Relaxed structures: Sn3Si4C5Ge2

Biaxial strain was applied to Sn3Si4C5Ge2 in the (001) plane. Positive strain is tensile. Indices refer to the conventional cell of the ordered crystal (Cm). The atoms and the rest of the lattice relaxed, so that the only stress is the imposed one.

Sn3Si4C5Ge2 (Cm), -0.8% biaxial strain in the (001) plane, relaxed in PBEsol (GPAW):
{"group": "Cm", "cell": {"a": 13.146, "b": 3.144, "c": 10.106, "beta": 91.67}, "sites": [["C", "2a", 0.0316, 0, 0.9837], ["C", "2a", 0.0605, 0.5, 0.7137], ["C", "2a", 0.0854, 0, 0.4444], ["C", "2a", 0.1876, 0.5, 0.2366], ["C", "2a", 0.4461, 0, 0.2299], ["Ge", "2a", 0.327, 0, 0.9347], ["Ge", "2a", 0.3576, 0.5, 0.5562], ["Si", "2a", 0.0095, 0.5, 0.8845], ["Si", "2a", 0.0366, 0, 0.6119], ["Si", "2a", 0.0703, 0.5, 0.3464], ["Si", "2a", 0.4357, 0.5, 0.1241], ["Sn", "2a", 0.1755, 0, 0.0888], ["Sn", "2a", 0.2301, 0.5, 0.7439], ["Sn", "2a", 0.2965, 0, 0.351]]}

Sn3Si4C5Ge2 (Cm), -1.6% biaxial strain in the (001) plane, relaxed in PBEsol (GPAW):
{"group": "Cm", "cell": {"a": 13.04, "b": 3.118, "c": 10.151, "beta": 91.31}, "sites": [["C", "2a", 0.032, 0, 0.984], ["C", "2a", 0.0608, 0.5, 0.7138], ["C", "2a", 0.0869, 0, 0.4445], ["C", "2a", 0.1874, 0.5, 0.2361], ["C", "2a", 0.4453, 0, 0.2306], ["Ge", "2a", 0.3272, 0, 0.9343], ["Ge", "2a", 0.3578, 0.5, 0.5553], ["Si", "2a", 0.01, 0.5, 0.8845], ["Si", "2a", 0.0373, 0, 0.6117], ["Si", "2a", 0.0695, 0.5, 0.346], ["Si", "2a", 0.435, 0.5, 0.1244], ["Sn", "2a", 0.1758, 0, 0.0888], ["Sn", "2a", 0.231, 0.5, 0.7442], ["Sn", "2a", 0.2941, 0, 0.3517]]}

Sn3Si4C5Ge2 (Cm), -2.4% biaxial strain in the (001) plane, relaxed in PBEsol (GPAW):
{"group": "Cm", "cell": {"a": 12.935, "b": 3.093, "c": 10.199, "beta": 90.94}, "sites": [["C", "2a", 0.0325, 0, 0.9843], ["C", "2a", 0.0611, 0.5, 0.7138], ["C", "2a", 0.0883, 0, 0.4444], ["C", "2a", 0.1871, 0.5, 0.2357], ["C", "2a", 0.4445, 0, 0.2313], ["Ge", "2a", 0.3274, 0, 0.9341], ["Ge", "2a", 0.3582, 0.5, 0.5544], ["Si", "2a", 0.0106, 0.5, 0.8845], ["Si", "2a", 0.0381, 0, 0.6114], ["Si", "2a", 0.0684, 0.5, 0.3456], ["Si", "2a", 0.4341, 0.5, 0.1246], ["Sn", "2a", 0.176, 0, 0.089], ["Sn", "2a", 0.232, 0.5, 0.7446], ["Sn", "2a", 0.2917, 0, 0.3523]]}

Sn3Si4C5Ge2 (Cm), -2.4% biaxial strain in the (001) plane, other dimensions held, relaxed in PBEsol (GPAW):
{"group": "Cm", "cell": {"a": 12.934, "b": 3.093, "c": 10.061, "beta": 91.98}, "sites": [["C", "2a", 0.0308, 0, 0.9847], ["C", "2a", 0.0613, 0.5, 0.7143], ["C", "2a", 0.0902, 0, 0.445], ["C", "2a", 0.1879, 0.5, 0.2358], ["C", "2a", 0.444, 0, 0.2318], ["Ge", "2a", 0.3266, 0, 0.9334], ["Ge", "2a", 0.3583, 0.5, 0.5562], ["Si", "2a", 0.0088, 0.5, 0.8839], ["Si", "2a", 0.038, 0, 0.6111], ["Si", "2a", 0.07, 0.5, 0.3458], ["Si", "2a", 0.4334, 0.5, 0.1245], ["Sn", "2a", 0.176, 0, 0.0875], ["Sn", "2a", 0.2313, 0.5, 0.743], ["Sn", "2a", 0.2934, 0, 0.353]]}
